Monoclinic MnPd4Zn from first principles

The starting structure is that of MnPd2 (Pnma), with 1/2 of the Mn replaced by Zn in one ordered arrangement.

PBE: plane-wave DFT, gave the structure
MACE-MPA-0: machine-learned potential, relaxed for itself
r2SCAN: meta-GGA DFT, at the PBE geometry

Computing times, on virtual CPUs of a shared Intel Xeon (Granite Rapids) server
Method | k-points | One run
PBE | 6×8×4 | 2 min on 8 CPUs
r2SCAN | 6×8×4 | 2.1 min on 6 CPUs
MACE-MPA-0 | n/a | under 1 s on 1 CPU
One run is the wall time to compute the 12-atom cell from scratch, at fixed geometry with those k-points, plus any analysis of its bands, orbitals and charges, which differs between methods.

The density of states is a broadened average over interpolated bands, and can be 20% or more from the value at the Fermi level itself. The formation energy's elemental references include antiferromagnetic fcc Mn. Bulk MnPd4Zn was computed with parallel spins. At its relaxed geometry under PBE, the lower of two antiparallel starts ends about 60 meV per magnetic atom lower, so the moment, gap and stability given are not the ground state's.

The crystal is monoclinic (P21/m). Its primitive cell in POSCAR format:
MnPd4Zn
1.0
5.4324 0 0.1118
0 -4.1498 0
-0.1663 0 -7.9704
Mn Zn Pd
2 2 8
Direct
0.171 0.75 0.1
0.829 0.25 0.9
0.674 0.75 0.401
0.326 0.25 0.599
0.1653 0.75 0.4313
0.6604 0.75 0.0721
0.8347 0.25 0.5687
0.3396 0.25 0.9279
0.0592 0.75 0.7708
0.5592 0.75 0.7264
0.9408 0.25 0.2292
0.4408 0.25 0.2736

Property | PBE | MACE-MPA-0 | r2SCAN
Formation energy (eV/atom) | −0.343 | −0.360 | n/a
Spin moment per atom (μB) | 0.77 | n/a | 0.80
Volume per atom (Å³) | 14.97 | 15.11 | n/a
Bulk modulus (GPa) | n/a | 137 | n/a
Density of states within 0.4 eV of E_F (states/eV per atom) | 0.44 | n/a | 0.33

It has no band gap in PBE.

At 0 K, MACE-MPA-0 finds no imaginary vibration in a supercell of 48 atoms.